Computed properties of Sc2BiO2 (I4/mmm)

The starting structure is a calculated one, made by putting other elements into a structure from the Materials Project or the Crystallography Open Database and relaxing it with the learned potential PET-OMat.

Method
Our DFT code relaxed the cell in r2SCAN, with our DFT code's soft PAW datasets, plane waves to 500 eV, Gaussian smearing of 0.1 eV. A copy was also relaxed with PBEsol (our DFT code) and the machine-learned potential MACE-MPA-0.

Computing times, on virtual CPUs of a shared AMD EPYC server
Method | k-points | One run
r2SCAN (our DFT code) | 10×10×10 | 33 s on 1 CPU
r2SCAN (VASP) | 10×10×10 | not given
PBEsol (our DFT code) | 10×10×10 | 20 s on 1 CPU
MS-B86bl (VASP) | 10×10×10 | not given
r2SCAN+D3(BJ)-ATM (our DFT code) | 10×10×10 | 19 s on 1 CPU
HSE06 (our DFT code) | 10×10×10 | 28 s on 8 CPUs
HSE12 (our DFT code) | 10×10×10 | 29 s on 8 CPUs
MACE-MPA-0 | n/a | under 1 s on 1 CPU
One run is the wall time to compute the 5-atom cell from scratch, at fixed geometry with those k-points, plus any analysis of its bands, orbitals and charges, which differs between methods.

The density of states is a broadened average over interpolated bands, and can be 20% or more from the value at the Fermi level itself.

Structure
The crystal is tetragonal (I4/mmm). Its primitive cell in extended XYZ format, in Å:
5
Lattice="0 -3.6585 0 -3.6585 0 0 1.8292 -1.8292 -6.3964" pbc="T T T"
O -1.829 -3.658 -3.198
O 0 -1.829 -3.198
Sc -1.829 -1.829 -2.217
Sc 0 -3.658 -4.18
Bi 0 0 0

Stability
At 0 K, PBEsol finds no imaginary vibration at the zone centre.

Properties
Property | r2SCAN | PBEsol | MACE-MPA-0
Formation energy (eV/atom) | −2.790 | −2.638 | −2.651
Volume per atom (Å³) | 17.12 | 16.73 | 17.29
Bulk modulus (GPa) | n/a | 85 | 73
Density of states at E_F (states/eV per atom) | 0.11 | 0.11 | n/a
Shear modulus (GPa) | n/a | 38 | 27
Debye temperature from elasticity (K) | n/a | 312 | 267
Highest phonon at Γ (cm⁻¹) | n/a | 586 | 571

It has no band gap in r2SCAN, and the states at the Fermi level are mainly Bi p and Sc d. It has none in HSE06 or HSE12 either.